Relaxed structures: MoSTe

A uniaxial stress strained MoSTe along [001]. Positive strain is tensile. Indices refer to the conventional cell of the ordered crystal (Cm). The atoms and the rest of the lattice relaxed, so that the only stress is the imposed one.

MoSTe (Cm), relaxed in PBE+D3(BJ) (VASP):
{"group": "Cm", "cell": {"a": 13.569, "b": 3.325, "c": 5.725, "beta": 101.53}, "sites": [["Mo", "2a", 0.0008, 0, 0.9851], ["Mo", "2a", 0.4985, 0, 0.5144], ["S", "2a", 0.1151, 0, 0.7169], ["S", "2a", 0.3837, 0.5, 0.6123], ["Te", "2a", 0.1395, 0.5, 0.2379], ["Te", "2a", 0.3605, 0, 0.0994]]}

MoSTe (Cm), +1.5% uniaxial strain along [001], relaxed in PBE+D3(BJ) (VASP):
{"group": "Cm", "cell": {"a": 13.499, "b": 3.316, "c": 5.811, "beta": 101.68}, "sites": [["Mo", "2a", 0.0016, 0.5, 0.4849], ["Mo", "2a", 0.4991, 0.5, 0.0173], ["S", "2a", 0.1168, 0, 0.387], ["S", "2a", 0.3844, 0.5, 0.283], ["Te", "2a", 0.1392, 0.5, 0.8997], ["Te", "2a", 0.3608, 0, 0.7621]]}

MoSTe (Cm), +3% uniaxial strain along [001], relaxed in PBE+D3(BJ) (VASP):
{"group": "Cm", "cell": {"a": 13.427, "b": 3.308, "c": 5.897, "beta": 101.85}, "sites": [["Mo", "2a", 0.0017, 0.5, 0.4842], ["Mo", "2a", 0.499, 0.5, 0.0195], ["S", "2a", 0.1174, 0, 0.3864], ["S", "2a", 0.3839, 0.5, 0.2829], ["Te", "2a", 0.139, 0.5, 0.8989], ["Te", "2a", 0.361, 0, 0.7621]]}

MoSTe (Cm), +4.5% uniaxial strain along [001], relaxed in PBE+D3(BJ) (VASP):
{"group": "Cm", "cell": {"a": 13.352, "b": 3.301, "c": 5.983, "beta": 102.02}, "sites": [["Mo", "2a", 0.0018, 0.5, 0.4835], ["Mo", "2a", 0.4989, 0.5, 0.0217], ["S", "2a", 0.118, 0, 0.3858], ["S", "2a", 0.3834, 0.5, 0.2827], ["Te", "2a", 0.1388, 0.5, 0.8982], ["Te", "2a", 0.3611, 0, 0.7621]]}

MoSTe (Cm), +4.5% uniaxial strain along [001], other dimensions held, relaxed in PBE+D3(BJ) (VASP):
{"group": "Cm", "cell": {"a": 13.592, "b": 3.325, "c": 5.983, "beta": 102.03}, "sites": [["Mo", "2a", 0.0008, 0, 0.9788], ["Mo", "2a", 0.4985, 0, 0.5167], ["S", "2a", 0.1144, 0, 0.7176], ["S", "2a", 0.3844, 0.5, 0.6135], ["Te", "2a", 0.1365, 0.5, 0.2371], ["Te", "2a", 0.3634, 0, 0.1023]]}
